Relaxed structures: Pd2AgCuIn

Films of Pd2AgCuIn with (11-20) faces were cut to different thicknesses. Each has the bulk's composition, and bare surfaces. The in-plane lattice was held at the bulk's, and all atoms relaxed.

The (11-20) surface of Pd2AgCuIn (R3m), 4.3 Å film, relaxed in r2SCAN:
15
Lattice="11.0192 -0.0128 0 -0.7708 5.0077 0 0 0 15.8917" pbc="T T F"
In 10.466 2.606 6.039
Pd 8.821 0.553 6.571
Ag 4.106 1.434 6.563
Pd 6.139 3.491 6.646
Cu 1.499 4.318 6.758
In 0.02 0.127 7.946
Pd 6.498 1.012 7.946
Cu 1.889 2.035 7.946
Pd 8.503 3.008 7.946
Ag 3.785 3.966 7.946
Cu 1.499 4.318 9.134
Pd 6.139 3.491 9.245
Pd 8.821 0.553 9.321
Ag 4.106 1.434 9.329
In 10.466 2.606 9.853

The (11-20) surface of Pd2AgCuIn (R3m), 4.3 Å film, relaxed in PBEsol:
15
Lattice="10.9751 0.0001 0 -0.7619 4.9502 0 0 0 15.8917" pbc="T T F"
In 10.444 2.577 6.084
Pd 8.774 0.536 6.583
Ag 4.093 1.437 6.575
Pd 6.113 3.46 6.656
Cu 1.511 4.299 6.756
In 0.02 0.112 7.946
Pd 6.471 1.005 7.946
Cu 1.885 2.014 7.946
Pd 8.447 2.965 7.946
Ag 3.775 3.936 7.946
Cu 1.511 4.299 9.135
Pd 6.113 3.46 9.236
Pd 8.774 0.536 9.309
Ag 4.093 1.437 9.317
In 10.444 2.577 9.808

The (11-20) surface of Pd2AgCuIn (R3m), 7.2 Å film, relaxed in r2SCAN:
25
Lattice="11.0192 -0.0128 0 -0.7708 5.0077 0 0 0 18.7834" pbc="T T F"
In 10.193 2.683 5.825
Pd 8.707 0.594 6.548
Ag 4.152 1.476 6.612
Pd 6.139 3.501 6.741
Cu 1.384 3.934 7.012
In 0.008 0.183 7.603
Ag 3.759 3.993 7.933
Pd 6.524 1.027 7.994
Pd 8.5 3.042 7.955
Cu 2.001 1.835 8.093
Pd 8.94 0.54 9.392
Ag 4.24 1.513 9.392
In -0.244 2.643 9.392
Pd 6.148 3.567 9.392
Cu 1.549 4.636 9.392
Cu 2.001 1.835 10.69
Pd 6.524 1.027 10.79
Pd 8.5 3.042 10.829
Ag 3.759 3.993 10.851
In 0.008 0.183 11.18
Cu 1.384 3.934 11.772
Pd 6.139 3.501 12.042
Pd 8.707 0.594 12.235
Ag 4.152 1.476 12.172
In 10.193 2.683 12.959

The (11-20) surface of Pd2AgCuIn (R3m), 7.2 Å film, relaxed in PBEsol:
25
Lattice="10.9751 0.0001 0 -0.7619 4.9502 0 0 0 18.7834" pbc="T T F"
In 10.208 2.649 5.885
Pd 8.669 0.577 6.588
Ag 4.115 1.432 6.644
Pd 6.11 3.453 6.764
Cu 1.438 4.015 6.979
In 0.008 0.17 7.647
Pd 6.488 1.01 8.006
Pd 8.451 2.998 7.965
Ag 3.76 3.937 7.96
Cu 1.977 1.87 8.09
Pd 8.872 0.525 9.392
Ag 4.205 1.489 9.392
In -0.259 2.609 9.392
Pd 6.126 3.511 9.392
Cu 1.548 4.571 9.392
Cu 1.977 1.87 10.694
Pd 6.488 1.01 10.778
Pd 8.451 2.998 10.819
Ag 3.76 3.937 10.824
In 0.008 0.17 11.136
Cu 1.438 4.015 11.804
Pd 6.11 3.453 12.019
Ag 4.115 1.432 12.139
Pd 8.669 0.577 12.195
In 10.208 2.649 12.898

The (11-20) surface of Pd2AgCuIn (R3m), 8.7 Å film, relaxed in r2SCAN (doubtful: the cells may differ in a second way, such as a distortion that only some of them made, so their differences needn't come from the stated change):
30
Lattice="11.0192 -0.0128 0 -0.7708 5.0077 0 0 0 20.2293" pbc="T T F"
In 7.814 1.923 5.566
Pd 8.068 4.654 6.515
Ag 4.09 1.292 6.567
Pd 5.999 3.089 7.034
In -0.087 1.065 7.056
Cu 1.389 4.728 7.408
Pd 6.719 0.646 7.916
Cu 2.061 2.109 8.033
Pd 8.734 2.441 8.057
Ag 3.739 4.06 8.156
In -0.098 3.468 9.131
Pd 9.495 0.099 9.313
Ag 4.594 1.718 9.313
Pd 6.632 3.484 9.617
Cu 2.591 0.189 9.826
Cu 2.205 2.693 10.404
Pd 7.017 0.98 10.612
Pd 9.109 2.603 10.916
Ag 4.208 4.221 10.917
In 0.287 0.964 11.099
Ag 4.125 1.556 12.073
Cu 1.675 4.613 12.196
Pd 8.349 4.945 12.172
Pd 6.334 3.15 12.313
Cu 1.775 2.224 12.821
Pd 6.384 0.585 13.196
In -0.472 3.569 13.173
Pd 8.453 2.15 13.714
Ag 3.704 3.796 13.662
In 7.428 4.427 14.664

The (11-20) surface of Pd2AgCuIn (R3m), 8.7 Å film, relaxed in PBEsol (doubtful: the cells may differ in a second way, such as a distortion that only some of them made, so their differences needn't come from the stated change):
30
Lattice="10.9751 0.0001 0 -0.7619 4.9502 0 0 0 20.2293" pbc="T T F"
In 7.81 1.942 5.579
Ag 4.083 1.289 6.614
Pd 8.036 4.629 6.559
In -0.075 1.046 7.096
Pd 5.983 3.07 7.054
Cu 1.4 4.648 7.398
Pd 6.69 0.653 7.943
Cu 2.058 2.086 8.045
Pd 8.686 2.433 8.077
Ag 3.736 4.007 8.166
In -0.097 3.427 9.144
Pd 9.425 0.115 9.328
Ag 4.573 1.692 9.329
Pd 6.599 3.446 9.617
Cu 2.585 0.171 9.81
Cu 2.204 2.646 10.42
Pd 6.98 0.97 10.612
Pd 9.044 2.59 10.901
Ag 4.192 4.167 10.9
In 0.284 0.952 11.085
Ag 4.117 1.531 12.063
Cu 1.677 4.561 12.184
Pd 8.305 4.908 12.152
Pd 6.309 3.128 12.286
Cu 1.781 2.173 12.831
In -0.456 3.521 13.133
Pd 6.364 0.595 13.175
Ag 3.702 3.764 13.615
Pd 8.417 2.154 13.67
In 7.429 4.417 14.65
